Computed properties of TiNb6N7 (R-3m)

TiNb6N7 was built from ZrNb6N7 (R-3m; itself made from NbN by substitution) by replacing Zr by Ti.

PBEsol: plane-wave DFT (VASP), gave the structure
PET-OMat-S: machine-learned potential, relaxed for itself

Computing times, on virtual CPUs of a shared server
Method | k-points | One run
PBEsol (VASP) | 11×11×11 | 2.6 min on 8 CPUs
r2SCAN (VASP) | 11×11×11 | 5.5 min on 12 CPUs
PET-OMat-S | n/a | under 1 s on 1 CPU
One run is the wall time to compute the 14-atom cell from scratch, at fixed geometry with those k-points, plus any analysis of its bands, orbitals and charges, which differs between methods.

A machine-learned potential finds that this structure, once disturbed, distorts and gains at least 47 meV per atom. The density of states is a broadened average over interpolated bands, and can be 20% or more from the value at the Fermi level itself. The k-mesh alone can make changes of about 3% in the density of states, so its trend here is hardly resolved.

The crystal is trigonal, R-3m (No. 166, hexagonal axes), with a = 3.064 Å, c = 53.331 Å. Its sites are N 6c (0, 0, 0.1446), 6c (0, 0, 0.4293), 6c (0, 0, 0.2853), 3a (0, 0, 0); Ti 3b (0, 0, 1/2); Nb 6c (0, 0, 0.2129), 6c (0, 0, 0.0720), 6c (0, 0, 0.3574).

Property | Method and value
Formation energy (eV/atom) | PBEsol gives −1.318, PET-OMat-S gives −1.028
Volume per atom (Å³) | PBEsol gives 10.33, PET-OMat-S gives 10.84
Bulk modulus (GPa) | PET-OMat-S gives 274
Density of states within 0.4 eV of E_F (states/eV per atom) | PBEsol gives 0.46

It has no band gap in PBEsol, and the states at the Fermi level are mainly Nb d.

A sample of this composition has been made, with a cell that fits Fm-3m (Hazra et al., 2017).

At 0 K, PET-OMat-S finds it unstable, with imaginary vibration in a supercell of 56 atoms (down to 291i cm⁻¹).